Monoclinic OsTe2Br12 from first principles

This crystal was modelled from OsSe2Br12 (C2/m) by replacing Se by Te.

Our DFT code relaxed the cell in r2SCAN+rVV10, with our DFT code's soft PAW datasets, plane waves to 500 eV, Gaussian smearing of 0.1 eV. That geometry also served for the hybrid HSE06 (our DFT code) and the hybrid HSE12s (our DFT code). A copy was also relaxed with rVV10 (our DFT code).

Computing times, on virtual CPUs of a shared AMD EPYC server
Method | k-points | One run
r2SCAN+rVV10 (our DFT code) | 4×4×6 | 1.9 min on 4 CPUs
r2SCAN+rVV10 (VASP) | 4×4×6 | not given
rVV10 (our DFT code) | 4×4×6 | 88 s on 2 CPUs
r2SCAN (our DFT code) | 4×4×6 | 1.8 min on 2 CPUs
HSE06 (our DFT code) | 2×2×3 | 2.4 min on 2 CPUs
HSE12s (our DFT code) | 2×2×3 | 2.4 min on 2 CPUs
One run is the wall time to compute the 15-atom cell from scratch, at fixed geometry with those k-points, plus any analysis of its bands, orbitals and charges, which differs between methods.

Spin-orbit coupling is left out of the properties listed below, though the crystal holds Os and Te. The formation energy's elemental references include the Br2 molecule. HSE12s is a refit of the screened hybrid HSE06, with more exact exchange of half the range. The density of states is a broadened average over interpolated bands, and can be 20% or more from the value at the Fermi level itself. The spins were started parallel, and another order may lie lower.

Property | r2SCAN+rVV10 | HSE06 | rVV10 | HSE12s
Band gap (eV) | 0.23 | 1.12 | 0.00 | 1.32
Formation energy (eV/atom) | −0.573 | n/a | −0.565 | n/a
Spin moment per atom (μB) | 0.13 | 0.13 | 0.13 | 0.13
Volume per atom (Å³) | 32.55 | n/a | 32.60 | n/a
Density of states within 0.4 eV of E_F (states/eV per atom) | n/a | n/a | 0.30 | n/a

The r2SCAN+rVV10 gap is so narrow that the bands may be crossed or inverted.

The crystal is monoclinic (C2/m). Its primitive cell in extended XYZ format, in Å:
15
Lattice="7.2293 -5.6703 -0.0642 7.2293 5.6703 -0.0642 -2.6227 0 5.9783" pbc="T T T"
Te 3.294 0 1.649
Te 8.542 0 4.201
Br -0.457 0 4.767
Br 12.293 0 1.083
Br 3.398 0 4.167
Br 8.438 0 1.683
Br 8.073 -3.897 1.482
Br 3.763 3.897 4.368
Br 3.763 -3.897 4.368
Br 8.073 3.897 1.482
Br 6.921 -1.898 4.595
Br 4.915 1.898 1.255
Br 4.915 -1.898 1.255
Br 6.921 1.898 4.595
Os 0 0 0